Computed properties of Cu2HgPbS2Se2 (Fmm2)

This crystal was derived from Cu2HgGeS2Se2 (Fmm2) by replacing Ge by Pb.

We optimised the atoms and lattice with plane-wave r2SCAN in VASP, keeping the symmetry. For comparison we relaxed it with PBEsol (VASP) and the machine-learned potential SevenNet-0.

Computing times, on virtual CPUs of a shared Intel Xeon server
Method | k-points | One run
r2SCAN (VASP) | 8×8×8 | not given
r2SCAN (GPAW) | 8×8×8 | 7.8 min on 8 CPUs
PBEsol (VASP) | 8×8×8 | not given
LAK (VASP) | 8×8×8 | not given
v2-sregTM (VASP) | 8×8×8 | not given
HSE06 (VASP) | 4×4×4 | not given
SevenNet-0 | n/a | under 1 s on 1 CPU
One run is the wall time to compute the 8-atom cell from scratch, at fixed geometry with those k-points, plus any analysis of its bands, orbitals and charges, which differs between methods.

The formation energy's elemental references include the S8 molecule. The density of states is a broadened average over interpolated bands, and can be 20% or more from the value at the Fermi level itself.

Formation energy (eV/atom): r2SCAN gives −0.279, PBEsol gives −0.203, SevenNet-0 gives −0.210
Volume per atom (Å³): r2SCAN gives 23.85, PBEsol gives 23.29, SevenNet-0 gives 24.61
Bulk modulus (GPa): SevenNet-0 gives 56
Density of states at E_F (states/eV per atom): r2SCAN gives 0.25, PBEsol gives 0.30

It has no band gap in r2SCAN, and the states at the Fermi level are mainly Cu d, Se p and S p.

At 0 K, SevenNet-0 finds no imaginary vibration in a supercell of 64 atoms.

data_Cu2HgPbS2Se2
_symmetry_space_group_name_H-M 'Fmm2'
_symmetry_Int_Tables_number 42
_cell_length_a 8.123
_cell_length_b 8.174
_cell_length_c 11.493
_cell_angle_alpha 90
_cell_angle_beta 90
_cell_angle_gamma 90
loop_
_atom_site_label
_atom_site_fract_x
_atom_site_fract_y
_atom_site_fract_z
S1 0 0.2508 0.4082
Cu1 0.25 0.25 0.001
Pb1 0 0 0.2648
Se1 0.2556 0 0.1141
Hg1 0 0 0.7699